MgPtSn (P-62m)

The starting structure is a calculated one from the Alexandria database (agm002344797).

How was it computed?
We optimised the atoms and lattice with plane-wave r2SCAN in our DFT code, keeping the symmetry. For comparison we relaxed it with PBEsol (our DFT code) and the machine-learned potential PET-OMat-S.

Computing times, on virtual CPUs of a shared AMD EPYC server
Method | k-points | One run
r2SCAN (our DFT code) | 5×5×9 | 65 s on 1 CPU
r2SCAN (VASP) | 5×5×9 | not given
PBEsol (our DFT code) | 5×5×9 | 37 s on 1 CPU
MS-PBEl (VASP) | 5×5×9 | not given
r2SCAN+D3(BJ) (our DFT code) | 5×5×9 | 37 s on 1 CPU
HSE06 (our DFT code) | 5×5×9 | 92 s on 6 CPUs
PET-OMat-S | n/a | under 1 s on 1 CPU
One run is the wall time to compute the 9-atom cell from scratch, at fixed geometry with those k-points, plus any analysis of its bands, orbitals and charges, which differs between methods.

The density of states is a broadened average over interpolated bands, and can be 20% or more from the value at the Fermi level itself.

What does the calculation predict?
Property | Method and value
Formation energy (eV/atom) | r2SCAN gives −0.646, PBEsol gives −0.639, PET-OMat-S gives −0.620
Volume per atom (Å³) | r2SCAN gives 19.17, PBEsol gives 18.93, PET-OMat-S gives 19.55
Bulk modulus (GPa) | PBEsol gives 103, PET-OMat-S gives 89
Density of states at E_F (states/eV per atom) | r2SCAN gives 0.31, PBEsol gives 0.32

It has no band gap in r2SCAN, and the states at the Fermi level are mainly Sn p and Pt d. It has none in HSE06 either.

What is known of its stability?
At 0 K, PBEsol finds no imaginary vibration at the zone centre, though PET-OMat-S finds it unstable, with imaginary vibration in a supercell of 18 atoms (down to 30i cm⁻¹).

Where are the atoms?
The crystal is hexagonal (P-62m). Its primitive cell in JSON:
{"lattice_angstrom": [[7.3886, 0.0, 0.0], [-3.6943, 6.3987, 0.0], [0.0, 0.0, 3.6484]], "species": ["Mg", "Mg", "Mg", "Sn", "Sn", "Sn", "Pt", "Pt", "Pt"], "fractional": [[0.3911, 0.0, 0.0], [0.6089, 0.6089, 0.0], [0.0, 0.3911, 0.0], [0.7233, 0.0, 0.5], [0.2767, 0.2767, 0.5], [0.0, 0.7233, 0.5], [0.0, 0.0, 0.0], [0.3333, 0.6667, 0.5], [0.6667, 0.3333, 0.5]]}